Pb4Zn2Se3Te3 (Cm)

This crystal was derived from Pb4Cd2Se3Te3 (Cm; itself made from PbTe by substitution) by replacing Cd by Zn.

We optimised the atoms and lattice with plane-wave PBEsol in our DFT code, keeping the symmetry. We then ran the hybrid HSE06 (VASP) and r2SCAN (GPAW) on the result.

Computing times, on virtual CPUs of a shared AMD EPYC server
Method | k-points | One run
PBEsol (our DFT code) | 6×6×6 | 2.3 min on 2 CPUs
r2SCAN (GPAW) | 6×6×6 | not given
HSE06 (VASP) | 3×3×3 | not given
One run is the wall time to compute the 12-atom cell from scratch, at fixed geometry with those k-points, plus any analysis of its bands, orbitals and charges, which differs between methods.

An atom moved by 1.1 Å as the cell relaxed, so its bonds may not be those that it was built with. Spin-orbit coupling is left out of the properties listed below, though the crystal holds Pb and Te.

{"space_group": "Cm (No. 8)", "abc_angstrom": [15.516, 4.214, 12.332], "angles": [90, 118.38, 90], "sites": [["Se", "2a", 0.0103, 0, 0.5204], ["Se", "2a", 0.4055, 0, 0.6992], ["Se", "2a", 0.7181, 0, 0.7828], ["Zn", "2a", 0.6091, 0, 0.563], ["Zn", "2a", 0.3125, 0, 0.8086], ["Te", "2a", 0.9771, 0, 0.0008], ["Te", "2a", 0.3101, 0, 0.1505], ["Te", "2a", 0.6707, 0, 0.3892], ["Pb", "2a", 0.971, 0, 0.2492], ["Pb", "2a", 0.3307, 0, 0.4301], ["Pb", "2a", 0.0461, 0, 0.786], ["Pb", "2a", 0.639, 0, 0.1203]]}

Property | Method and value
Band gap (eV) | PBEsol gives 0.43, HSE06 gives 0.90, r2SCAN gives 0.69
Formation energy (eV/atom) | PBEsol gives −0.361
Volume per atom (Å³) | PBEsol gives 29.56
Harmonic-mean electron mass (m_e) | PBEsol gives 0.532

In PBEsol the gap is direct. The hybrid HSE06 in our DFT code has no result, as it relaxes the crystal to another structure. The hybrid HISS+SOC in our DFT code has no result, as its relaxation didn't settle in 14 steps.

At 0 K, PBEsol finds a vibration that is very soft or unstable.